Relaxed structures: La2STeH2

A uniaxial stress strained La2STeH2 along [1-100]. Positive strain is tensile. Indices refer to the conventional cell of the ordered crystal (P-3m1). The atoms and the rest of the lattice relaxed, so that the only stress is the imposed one.

La2STeH2 (P-3m1), +1% uniaxial strain along [1-100], relaxed in HSE06 (VASP):
{"group": "C2/m", "cell": {"a": 7.227, "b": 4.125, "c": 8.156, "beta": 90.07}, "sites": [["H", "4i", 0.1664, 0.5, 0.2688], ["La", "4i", 0.1666, 0.5, 0.7264], ["S", "2c", 0, 0, 0.5], ["Te", "2a", 0, 0, 0]]}

La2STeH2 (P-3m1), +1% uniaxial strain along [1-100], relaxed in PBEsol (Quantum ESPRESSO):
{"group": "C2/m", "cell": {"a": 7.174, "b": 4.093, "c": 8.023, "beta": 90.07}, "sites": [["H", "4i", 0.1658, 0.5, 0.2688], ["La", "4i", 0.1668, 0.5, 0.7255], ["S", "2c", 0, 0, 0.5], ["Te", "2a", 0, 0, 0]]}

La2STeH2 (P-3m1), +1% uniaxial strain along [1-100], relaxed in r2SCAN (VASP):
{"group": "C2/m", "cell": {"a": 7.261, "b": 4.142, "c": 8.201, "beta": 90.07}, "sites": [["H", "4i", 0.1664, 0.5, 0.2699], ["La", "4i", 0.1667, 0.5, 0.7262], ["S", "2c", 0, 0, 0.5], ["Te", "2a", 0, 0, 0]]}

La2STeH2 (P-3m1), +2% uniaxial strain along [1-100], relaxed in HSE06 (VASP):
{"group": "C2/m", "cell": {"a": 7.299, "b": 4.117, "c": 8.133, "beta": 90.15}, "sites": [["H", "4i", 0.1663, 0.5, 0.2694], ["La", "4i", 0.1665, 0.5, 0.7262], ["S", "2c", 0, 0, 0.5], ["Te", "2a", 0, 0, 0]]}

La2STeH2 (P-3m1), +2% uniaxial strain along [1-100], relaxed in PBEsol (Quantum ESPRESSO):
{"group": "C2/m", "cell": {"a": 7.245, "b": 4.087, "c": 7.996, "beta": 90.14}, "sites": [["H", "4i", 0.1652, 0.5, 0.2694], ["La", "4i", 0.1669, 0.5, 0.7253], ["S", "2c", 0, 0, 0.5], ["Te", "2a", 0, 0, 0]]}

La2STeH2 (P-3m1), +2% uniaxial strain along [1-100], relaxed in r2SCAN (VASP):
{"group": "C2/m", "cell": {"a": 7.333, "b": 4.135, "c": 8.178, "beta": 90.15}, "sites": [["H", "4i", 0.1665, 0.5, 0.2705], ["La", "4i", 0.1665, 0.5, 0.726], ["S", "2c", 0, 0, 0.5], ["Te", "2a", 0, 0, 0]]}

La2STeH2 (P-3m1), +3% uniaxial strain along [1-100], relaxed in HSE06 (VASP):
{"group": "C2/m", "cell": {"a": 7.371, "b": 4.11, "c": 8.112, "beta": 90.24}, "sites": [["H", "4i", 0.1665, 0.5, 0.2699], ["La", "4i", 0.1663, 0.5, 0.7261], ["S", "2c", 0, 0, 0.5], ["Te", "2a", 0, 0, 0]]}

La2STeH2 (P-3m1), +3% uniaxial strain along [1-100], relaxed in PBEsol (Quantum ESPRESSO):
{"group": "C2/m", "cell": {"a": 7.316, "b": 4.081, "c": 7.97, "beta": 90.22}, "sites": [["H", "4i", 0.1649, 0.5, 0.2701], ["La", "4i", 0.1669, 0.5, 0.725], ["S", "2c", 0, 0, 0.5], ["Te", "2a", 0, 0, 0]]}

La2STeH2 (P-3m1), +3% uniaxial strain along [1-100], relaxed in r2SCAN (VASP):
{"group": "C2/m", "cell": {"a": 7.405, "b": 4.128, "c": 8.156, "beta": 90.23}, "sites": [["H", "4i", 0.1669, 0.5, 0.271], ["La", "4i", 0.1663, 0.5, 0.7258], ["S", "2c", 0, 0, 0.5], ["Te", "2a", 0, 0, 0]]}

La2STeH2 (P-3m1), +3% uniaxial strain along [1-100], other dimensions held, relaxed in HSE06 (VASP):
{"group": "C2/m", "cell": {"a": 7.37, "b": 4.131, "c": 8.176, "beta": 90.0}, "sites": [["H", "4i", 0.1668, 0.5, 0.2697], ["La", "4i", 0.1662, 0.5, 0.7262], ["S", "2c", 0, 0, 0.5], ["Te", "2a", 0, 0, 0]]}

La2STeH2 (P-3m1), +3% uniaxial strain along [1-100], other dimensions held, relaxed in PBEsol (Quantum ESPRESSO):
{"group": "C2/m", "cell": {"a": 7.316, "b": 4.101, "c": 8.048, "beta": 90.0}, "sites": [["H", "4i", 0.1655, 0.5, 0.2697], ["La", "4i", 0.1666, 0.5, 0.7252], ["S", "2c", 0, 0, 0.5], ["Te", "2a", 0, 0, 0]]}

La2STeH2 (P-3m1), +3% uniaxial strain along [1-100], other dimensions held, relaxed in r2SCAN (VASP):
{"group": "C2/m", "cell": {"a": 7.405, "b": 4.151, "c": 8.225, "beta": 90.0}, "sites": [["H", "4i", 0.1672, 0.5, 0.2707], ["La", "4i", 0.1661, 0.5, 0.7259], ["S", "2c", 0, 0, 0.5], ["Te", "2a", 0, 0, 0]]}
